Relaxed structures: Zr3Ni4Ge2Si2

In Zr3Ni4Ge2Si2, a fraction x of the Zr atoms was replaced by Hf. Every composition used one cell of 11 atoms with 3 of these sites, and the atoms and the lattice relaxed.

Zr3Ni4Ge2Si2 (Immm), relaxed in GAM (VASP):
{"group": "Immm", "cell": {"a": 3.856, "b": 6.385, "c": 12.811}, "sites": [["Ge", "4h", 0, 0.1979, 0.5], ["Ni", "8l", 0, 0.3034, 0.3204], ["Si", "4i", 0, 0, 0.2144], ["Zr", "2a", 0, 0, 0], ["Zr", "4j", 0, 0.5, 0.1285]]}

Zr3Ni4Ge2Si2 (Immm), relaxed in r2SCAN+rVV10 (our DFT code):
{"group": "Immm", "cell": {"a": 3.863, "b": 6.414, "c": 12.796}, "sites": [["Ge", "4h", 0, 0.2001, 0.5], ["Ni", "8l", 0, 0.3016, 0.3189], ["Si", "4i", 0, 0, 0.2134], ["Zr", "2a", 0, 0, 0], ["Zr", "4j", 0, 0.5, 0.1287]]}

HfZr2Ni4Ge2Si2 (Immm), relaxed in GAM (VASP):
{"group": "Immm", "cell": {"a": 3.854, "b": 6.359, "c": 12.791}, "sites": [["Ge", "4h", 0, 0.1991, 0.5], ["Hf", "2a", 0, 0, 0], ["Ni", "8l", 0, 0.3034, 0.3208], ["Si", "4i", 0, 0, 0.2139], ["Zr", "4j", 0, 0.5, 0.1285]]}

HfZr2Ni4Ge2Si2 (Immm), relaxed in r2SCAN+rVV10 (our DFT code):
{"group": "Immm", "cell": {"a": 3.858, "b": 6.39, "c": 12.777}, "sites": [["Ge", "4h", 0, 0.2023, 0.5], ["Hf", "2a", 0, 0, 0], ["Ni", "8l", 0, 0.3016, 0.3192], ["Si", "4i", 0, 0, 0.2128], ["Zr", "4j", 0, 0.5, 0.1286]]}

Hf2ZrNi4Ge2Si2 (Imm2), relaxed in PBEsol (our DFT code):
{"group": "Imm2", "cell": {"a": 3.84, "b": 6.376, "c": 12.7}, "sites": [["Ge", "4d", 0, 0.2016, 0.5001], ["Hf", "2a", 0, 0, 0.0003], ["Hf", "2b", 0, 0.5, 0.1287], ["Ni", "4d", 0, 0.3006, 0.6801], ["Ni", "4d", 0, 0.3022, 0.319], ["Si", "2a", 0, 0, 0.2134], ["Si", "2a", 0, 0, 0.7866], ["Zr", "2b", 0, 0.5, 0.8725]]}

Hf2ZrNi4Ge2Si2 (Imm2), relaxed in GAM (VASP):
{"group": "Imm2", "cell": {"a": 3.843, "b": 6.355, "c": 12.75}, "sites": [["Ge", "4d", 0, 0.1987, 0.5002], ["Hf", "2a", 0, 0, 0.0002], ["Hf", "2b", 0, 0.5, 0.1289], ["Ni", "4d", 0, 0.3027, 0.6789], ["Ni", "4d", 0, 0.3039, 0.3205], ["Si", "2a", 0, 0, 0.2141], ["Si", "2a", 0, 0, 0.7856], ["Zr", "2b", 0, 0.5, 0.872]]}

Hf2ZrNi4Ge2Si2 (Imm2), relaxed in r2SCAN+rVV10 (our DFT code):
{"group": "Imm2", "cell": {"a": 3.847, "b": 6.384, "c": 12.733}, "sites": [["Ge", "4d", 0, 0.2015, 0.5003], ["Hf", "2a", 0, 0, 0.0003], ["Hf", "2b", 0, 0.5, 0.1294], ["Ni", "4d", 0, 0.3004, 0.6802], ["Ni", "4d", 0, 0.3022, 0.3188], ["Si", "2a", 0, 0, 0.2129], ["Si", "2a", 0, 0, 0.7868], ["Zr", "2b", 0, 0.5, 0.8718]]}

Hf2ZrNi4Ge2Si2 (Imm2), relaxed in HSE06 (our DFT code):
{"group": "Imm2", "cell": {"a": 3.856, "b": 6.399, "c": 12.769}, "sites": [["Ge", "4d", 0, 0.2004, 0.5], ["Hf", "2a", 0, 0, 0.0004], ["Hf", "2b", 0, 0.5, 0.1299], ["Ni", "4d", 0, 0.3001, 0.6803], ["Ni", "4d", 0, 0.3017, 0.3188], ["Si", "2a", 0, 0, 0.2134], ["Si", "2a", 0, 0, 0.7868], ["Zr", "2b", 0, 0.5, 0.8712]]}

Hf3Ni4Ge2Si2 (Immm), relaxed in PBEsol (our DFT code):
{"group": "Immm", "cell": {"a": 3.831, "b": 6.372, "c": 12.663}, "sites": [["Ge", "4h", 0, 0.2011, 0.5], ["Hf", "2a", 0, 0, 0], ["Hf", "4j", 0, 0.5, 0.1283], ["Ni", "8l", 0, 0.3012, 0.3195], ["Si", "4i", 0, 0, 0.2136]]}

Hf3Ni4Ge2Si2 (Immm), relaxed in GAM (VASP):
{"group": "Immm", "cell": {"a": 3.832, "b": 6.35, "c": 12.709}, "sites": [["Ge", "4h", 0, 0.1982, 0.5], ["Hf", "2a", 0, 0, 0], ["Hf", "4j", 0, 0.5, 0.1285], ["Ni", "8l", 0, 0.3032, 0.3208], ["Si", "4i", 0, 0, 0.2146]]}

Hf3Ni4Ge2Si2 (Immm), relaxed in r2SCAN+rVV10 (our DFT code):
{"group": "Immm", "cell": {"a": 3.834, "b": 6.378, "c": 12.687}, "sites": [["Ge", "4h", 0, 0.2008, 0.5], ["Hf", "2a", 0, 0, 0], ["Hf", "4j", 0, 0.5, 0.1289], ["Ni", "8l", 0, 0.301, 0.3194], ["Si", "4i", 0, 0, 0.2133]]}

Hf3Ni4Ge2Si2 (Immm), relaxed in HSE06 (our DFT code):
{"group": "Immm", "cell": {"a": 3.848, "b": 6.396, "c": 12.739}, "sites": [["Ge", "4h", 0, 0.2001, 0.5], ["Hf", "2a", 0, 0, 0], ["Hf", "4j", 0, 0.5, 0.1295], ["Ni", "8l", 0, 0.3007, 0.3193], ["Si", "4i", 0, 0, 0.2135]]}
